Relaxed structures: MgScCu2

In MgScCu2, every Sc atom was replaced by Ti, Y or Hf. Each began in the structure of MgScCu2, and the atoms and the lattice relaxed within its symmetry.

MgScCu2 (P4/mmm), relaxed in vdW-DF3-opt2 (Quantum ESPRESSO):
{"group": "P4/mmm", "cell": {"a": 3.175, "c": 6.368}, "sites": [["Cu", "2h", 0.5, 0.5, 0.2467], ["Mg", "1b", 0, 0, 0.5], ["Sc", "1a", 0, 0, 0]]}

MgScCu2 (P4/mmm), relaxed in LDA (GPAW):
{"group": "P4/mmm", "cell": {"a": 3.13, "c": 6.255}, "sites": [["Cu", "2h", 0.5, 0.5, 0.2462], ["Mg", "1b", 0, 0, 0.5], ["Sc", "1a", 0, 0, 0]]}

MgTiCu2 (P4/mmm), spin-polarized, relaxed in r2SCAN (our DFT code):
{"group": "P4/mmm", "cell": {"a": 3.073, "c": 6.293}, "sites": [["Cu", "2h", 0.5, 0.5, 0.2283], ["Mg", "1b", 0, 0, 0.5], ["Ti", "1a", 0, 0, 0]]}

MgTiCu2 (P4/mmm), spin-polarized, relaxed in PBEsol (our DFT code):
{"group": "P4/mmm", "cell": {"a": 3.068, "c": 6.225}, "sites": [["Cu", "2h", 0.5, 0.5, 0.2259], ["Mg", "1b", 0, 0, 0.5], ["Ti", "1a", 0, 0, 0]]}

MgTiCu2 (P4/mmm), spin-polarized, relaxed in LDA (GPAW):
{"group": "P4/mmm", "cell": {"a": 3.026, "c": 6.158}, "sites": [["Cu", "2h", 0.5, 0.5, 0.2283], ["Mg", "1b", 0, 0, 0.5], ["Ti", "1a", 0, 0, 0]]}

MgYCu2 (P4/mmm), relaxed in PBEsol (our DFT code):
{"group": "P4/mmm", "cell": {"a": 3.296, "c": 6.523}, "sites": [["Cu", "2h", 0.5, 0.5, 0.2753], ["Mg", "1b", 0, 0, 0.5], ["Y", "1a", 0, 0, 0]]}

MgYCu2 (P4/mmm), relaxed in LDA (GPAW):
{"group": "P4/mmm", "cell": {"a": 3.249, "c": 6.439}, "sites": [["Cu", "2h", 0.5, 0.5, 0.2773], ["Mg", "1b", 0, 0, 0.5], ["Y", "1a", 0, 0, 0]]}

MgHfCu2 (P4/mmm), relaxed in PBEsol (our DFT code):
{"group": "P4/mmm", "cell": {"a": 3.158, "c": 6.4}, "sites": [["Cu", "2h", 0.5, 0.5, 0.2427], ["Hf", "1a", 0, 0, 0], ["Mg", "1b", 0, 0, 0.5]]}

MgHfCu2 (P4/mmm), relaxed in vdW-DF3-opt2 (Quantum ESPRESSO):
{"group": "P4/mmm", "cell": {"a": 3.158, "c": 6.417}, "sites": [["Cu", "2h", 0.5, 0.5, 0.2445], ["Hf", "1a", 0, 0, 0], ["Mg", "1b", 0, 0, 0.5]]}

MgHfCu2 (P4/mmm), relaxed in LDA (GPAW):
{"group": "P4/mmm", "cell": {"a": 3.107, "c": 6.363}, "sites": [["Cu", "2h", 0.5, 0.5, 0.2469], ["Hf", "1a", 0, 0, 0], ["Mg", "1b", 0, 0, 0.5]]}

MgYCu2 (P4/mmm), held on the lattice of MgScCu2, relaxed in r2SCAN (our DFT code):
{"group": "P4/mmm", "cell": {"a": 3.185, "c": 6.403}, "sites": [["Cu", "2h", 0.5, 0.5, 0.2833], ["Mg", "1b", 0, 0, 0.5], ["Y", "1a", 0, 0, 0]]}

MgYCu2 (P4/mmm), held on the lattice of MgScCu2, relaxed in PBEsol (our DFT code):
{"group": "P4/mmm", "cell": {"a": 3.17, "c": 6.354}, "sites": [["Cu", "2h", 0.5, 0.5, 0.2805], ["Mg", "1b", 0, 0, 0.5], ["Y", "1a", 0, 0, 0]]}

MgYCu2 (P4/mmm), held on the lattice of MgScCu2, relaxed in LDA (GPAW):
{"group": "P4/mmm", "cell": {"a": 3.13, "c": 6.255}, "sites": [["Cu", "2h", 0.5, 0.5, 0.2822], ["Mg", "1b", 0, 0, 0.5], ["Y", "1a", 0, 0, 0]]}
